Relaxed structures: GeC2N4

In GeC2N4, every N atom was replaced by P or As. Each began in the structure of GeC2N4, and the atoms and the lattice relaxed within its symmetry.

GeC2N4 (Pn-3m), unstable to distortion according to a learned potential, relaxed in r2SCAN (VASP):
{"group": "Pn-3m", "origin": 2, "cell": {"a": 6.857}, "sites": [["C", "4c", 0, 0, 0.5], ["Ge", "2a", 0.25, 0.25, 0.25], ["N", "8e", 0.1012, 0.1012, 0.3988]]}

GeC2N4 (Pn-3m), unstable to distortion according to a learned potential, relaxed in PBEsol (VASP):
{"group": "Pn-3m", "origin": 2, "cell": {"a": 6.873}, "sites": [["C", "4c", 0, 0, 0.5], ["Ge", "2a", 0.25, 0.25, 0.25], ["N", "8e", 0.1014, 0.1014, 0.3986]]}

GeC2P4 (Pn-3m), unstable to distortion according to a learned potential, relaxed in PBEsol (VASP):
{"group": "Pn-3m", "origin": 2, "cell": {"a": 9.655}, "sites": [["C", "4c", 0, 0, 0.5], ["Ge", "2a", 0.25, 0.25, 0.25], ["P", "8e", 0.0973, 0.0973, 0.4027]]}

GeC2As4 (Pn-3m), unstable to distortion according to a learned potential, relaxed in PBEsol (VASP):
{"group": "Pn-3m", "origin": 2, "cell": {"a": 10.103}, "sites": [["As", "8e", 0.1002, 0.1002, 0.3998], ["C", "4c", 0, 0, 0.5], ["Ge", "2a", 0.25, 0.25, 0.25]]}
